Ag3FBr2 (P-3m1)

This crystal was modelled from Ag3ClBr2 (P-3m1; itself made from AgBr by substitution) by replacing Cl by F.

PBE: plane-wave DFT (our DFT code), gave the structure
SevenNet-0: machine-learned potential, relaxed for itself

Computing times, on virtual CPUs of a shared Intel Xeon (Granite Rapids) server
Method | k-points | One run
PBE (our DFT code) | 7×7×3 | 27 s on 1 CPU
SevenNet-0 | n/a | under 1 s on 1 CPU
One run is the wall time to compute the 6-atom cell from scratch, at fixed geometry with those k-points, plus any analysis of its bands, orbitals and charges, which differs between methods.

The formation energy's elemental references include the Br2 molecule.

data_Ag3FBr2
_symmetry_space_group_name_H-M 'P-3m1'
_symmetry_Int_Tables_number 164
_cell_length_a 4.07
_cell_length_b 4.07
_cell_length_c 8.843
_cell_angle_alpha 90
_cell_angle_beta 90
_cell_angle_gamma 120
loop_
_atom_site_label
_atom_site_fract_x
_atom_site_fract_y
_atom_site_fract_z
F1 0 0 0
Br1 0.3333 0.6667 0.3065
Ag1 0.6667 0.3333 0.1173
Ag2 0 0 0.5

Property | PBE | SevenNet-0
Band gap (eV) | 0.05 | n/a
Formation energy (eV/atom) | −0.563 | −0.604
Volume per atom (Å³) | 21.14 | 21.39
Bulk modulus (GPa) | 45 | 47
Shear modulus (GPa) | 7 | 6
Highest TO phonon at Γ (cm⁻¹) | 169 | 172

Local-orbital RPBE in the program SIESTA disagrees on the band gap, giving 0.43 eV. The hybrid HSE06@PBE in the program GPAW has no result, as it needs a gap in the underlying bands, and they have none.

At 0 K, PBE finds no imaginary vibration at the zone centre.